Relaxed structures: BaPdGa

The amount of Sr in BaPdGa was varied, by putting it in place of one Ba atom in cells of 24 and 12 atoms. In each cell the atoms and the lattice relaxed.

BaPdGa (P63/mmc), relaxed in PBEsol (GPAW):
{"group": "P6_3/mmc", "cell": {"a": 4.4, "c": 9.368}, "sites": [["Ba", "2a", 0, 0, 0], ["Ga", "2d", "1/3", "2/3", 0.75], ["Pd", "2c", "1/3", "2/3", 0.25]]}

BaPdGa (P63/mmc), relaxed in vdW-DF2 (VASP):
{"group": "P6_3/mmc", "cell": {"a": 4.648, "c": 9.626}, "sites": [["Ba", "2a", 0, 0, 0], ["Ga", "2d", "1/3", "2/3", 0.75], ["Pd", "2c", "1/3", "2/3", 0.25]]}

BaPdGa (P63/mmc), relaxed in LDA (our DFT code):
{"group": "P6_3/mmc", "cell": {"a": 4.35, "c": 9.139}, "sites": [["Ba", "2a", 0, 0, 0], ["Ga", "2d", "1/3", "2/3", 0.75], ["Pd", "2c", "1/3", "2/3", 0.25]]}

BaPdGa (P63/mmc), relaxed in HSE06 (our DFT code):
{"group": "P6_3/mmc", "cell": {"a": 4.443, "c": 9.676}, "sites": [["Ba", "2a", 0, 0, 0], ["Ga", "2d", "1/3", "2/3", 0.75], ["Pd", "2c", "1/3", "2/3", 0.25]]}

BaPdGa (P63/mmc), relaxed in rev-vdW-DF2 (CP2K):
{"group": "P6_3/mmc", "cell": {"a": 4.471, "c": 9.48}, "sites": [["Ba", "2a", 0, 0, 0], ["Ga", "2d", "1/3", "2/3", 0.75], ["Pd", "2c", "1/3", "2/3", 0.25]]}

Sr substituting for Ba in BaPdGa (P63/mmc), 12.5% Sr, relaxed in r2SCAN (our DFT code):
{"group": "P-3m1", "cell": {"a": 8.807, "c": 9.621}, "sites": [["Ba", "1b", 0, 0, 0.5], ["Ba", "3e", 0, 0.5, 0], ["Ba", "3f", 0, 0.5, 0.5], ["Ga", "2d", "1/3", "2/3", 0.25], ["Ga", "6i", 0.1652, 0.3303, 0.7534], ["Pd", "2d", "1/3", "2/3", 0.7515], ["Pd", "6i", 0.1661, 0.3322, 0.2462], ["Sr", "1a", 0, 0, 0]]}

Sr substituting for Ba in BaPdGa (P63/mmc), 12.5% Sr, relaxed in PBEsol (GPAW):
{"group": "P-3m1", "cell": {"a": 8.795, "c": 9.258}, "sites": [["Ba", "1b", 0, 0, 0.5], ["Ba", "3e", 0, 0.5, 0], ["Ba", "3f", 0, 0.5, 0.5], ["Ga", "2d", "1/3", "2/3", 0.2498], ["Ga", "6i", 0.1654, 0.3308, 0.7535], ["Pd", "2d", "1/3", "2/3", 0.751], ["Pd", "6i", 0.1661, 0.3322, 0.2458], ["Sr", "1a", 0, 0, 0]]}

Sr substituting for Ba in BaPdGa (P63/mmc), 12.5% Sr, relaxed in vdW-DF2 (VASP):
{"group": "P-3m1", "cell": {"a": 9.237, "c": 9.631}, "sites": [["Ba", "1b", 0, 0, 0.5], ["Ba", "3e", 0, 0.5, 0], ["Ba", "3f", 0, 0.5, 0.5], ["Ga", "2d", "1/3", "2/3", 0.2508], ["Ga", "6i", 0.1648, 0.3297, 0.7535], ["Pd", "2d", "1/3", "2/3", 0.7511], ["Pd", "6i", 0.1657, 0.3314, 0.2452], ["Sr", "1a", 0, 0, 0]]}

Sr substituting for Ba in BaPdGa (P63/mmc), 12.5% Sr, relaxed in LDA (our DFT code):
{"group": "P-3m1", "cell": {"a": 8.686, "c": 9.067}, "sites": [["Ba", "1b", 0, 0, 0.5], ["Ba", "3e", 0, 0.5, 0], ["Ba", "3f", 0, 0.5, 0.5], ["Ga", "2d", "1/3", "2/3", 0.25], ["Ga", "6i", 0.1654, 0.3307, 0.7537], ["Pd", "2d", "1/3", "2/3", 0.7507], ["Pd", "6i", 0.1662, 0.3324, 0.2456], ["Sr", "1a", 0, 0, 0]]}

Sr substituting for Ba in BaPdGa (P63/mmc), 12.5% Sr, relaxed in HSE06 (our DFT code):
{"group": "P-3m1", "cell": {"a": 8.873, "c": 9.59}, "sites": [["Ba", "1b", 0, 0, 0.5], ["Ba", "3e", 0, 0.5, 0], ["Ba", "3f", 0, 0.5, 0.5], ["Ga", "2d", "1/3", "2/3", 0.2498], ["Ga", "6i", 0.1652, 0.3303, 0.7532], ["Pd", "2d", "1/3", "2/3", 0.7514], ["Pd", "6i", 0.1662, 0.3325, 0.2462], ["Sr", "1a", 0, 0, 0]]}

Sr substituting for Ba in BaPdGa (P63/mmc), 12.5% Sr, relaxed in rev-vdW-DF2 (CP2K):
{"group": "P-3m1", "cell": {"a": 8.937, "c": 9.353}, "sites": [["Ba", "1b", 0, 0, 0.5], ["Ba", "3e", 0, 0.5, 0], ["Ba", "3f", 0, 0.5, 0.5], ["Ga", "2d", "1/3", "2/3", 0.2498], ["Ga", "6i", 0.1649, 0.3298, 0.7548], ["Pd", "2d", "1/3", "2/3", 0.7516], ["Pd", "6i", 0.166, 0.3319, 0.2452], ["Sr", "1a", 0, 0, 0]]}

Sr substituting for Ba in BaPdGa (P63/mmc), 25% Sr, relaxed in r2SCAN (our DFT code):
12
Lattice="4.3786 0 0 -2.1893 3.7919 0 0 0 19.228" pbc="T T T"
Sr 0 0 0
Ga 2.189 1.264 2.225
Pd 0 2.528 2.204
Ba 0 0 4.689
Pd 2.189 1.264 7.133
Ga 0 2.528 7.144
Ba 0 0 9.614
Ga 2.189 1.264 12.084
Pd 0 2.528 12.095
Ba 0 0 14.539
Pd 2.189 1.264 17.024
Ga 0 2.528 17.003

Sr substituting for Ba in BaPdGa (P63/mmc), 25% Sr, relaxed in PBEsol (GPAW):
12
Lattice="4.3717 0 0 -2.1858 3.786 0 0 0 18.5581" pbc="T T T"
Sr 0 0 0
Ga 2.186 1.262 2.144
Pd 0 2.524 2.114
Ba 0 0 4.53
Pd 2.186 1.262 6.879
Ga 0 2.524 6.899
Ba 0 0 9.279
Ga 2.186 1.262 11.659
Pd 0 2.524 11.679
Ba 0 0 14.028
Pd 2.186 1.262 16.444
Ga 0 2.524 16.414

Sr substituting for Ba in BaPdGa (P63/mmc), 25% Sr, relaxed in vdW-DF2 (VASP):
12
Lattice="4.5993 0 0 -2.2996 3.9831 0 0 0 19.1332" pbc="T T T"
Sr 0 0 0
Pd 0 2.655 2.144
Ga 2.3 1.328 2.207
Ba 0 0 4.661
Pd 2.3 1.328 7.077
Ga 0 2.655 7.114
Ba 0 0 9.567
Ga 2.3 1.328 12.019
Pd 0 2.655 12.056
Ba 0 0 14.472
Ga 0 2.655 16.927
Pd 2.3 1.328 16.989

Sr substituting for Ba in BaPdGa (P63/mmc), 25% Sr, relaxed in LDA (our DFT code):
12
Lattice="4.3209 0 0 -2.1605 3.742 0 0 0 18.1322" pbc="T T T"
Sr 0 0 0
Ga 2.16 1.247 2.086
Pd 0 2.495 2.069
Ba 0 0 4.422
Pd 2.16 1.247 6.721
Ga 0 2.495 6.741
Ba 0 0 9.066
Ga 2.16 1.247 11.391
Pd 0 2.495 11.411
Ba 0 0 13.71
Ga 0 2.495 16.046
Pd 2.16 1.247 16.063

Sr substituting for Ba in BaPdGa (P63/mmc), 25% Sr, relaxed in HSE06 (our DFT code):
12
Lattice="4.4072 0 0 -2.2036 3.8167 0 0 0 19.239" pbc="T T T"
Sr 0 0 0
Ga 2.204 1.272 2.232
Pd 0 2.544 2.203
Ba 0 0 4.692
Pd 2.204 1.272 7.139
Ga 0 2.544 7.147
Ba 0 0 9.619
Ga 2.204 1.272 12.092
Pd 0 2.544 12.1
Ba 0 0 14.547
Pd 2.204 1.272 17.036
Ga 0 2.544 17.007

Sr substituting for Ba in BaPdGa (P63/mmc), 25% Sr, relaxed in rev-vdW-DF2 (CP2K):
12
Lattice="4.4399 0 0 -2.22 3.8451 0 0 0 18.7265" pbc="T T T"
Sr 0 0 0
Pd 0 2.563 2.112
Ga 2.22 1.282 2.156
Ba 0 0 4.574
Pd 2.22 1.282 6.942
Ga 0 2.563 6.981
Ba 0 0 9.363
Ga 2.22 1.282 11.745
Pd 0 2.563 11.785
Ba 0 0 14.152
Pd 2.22 1.282 16.614
Ga 0 2.563 16.571
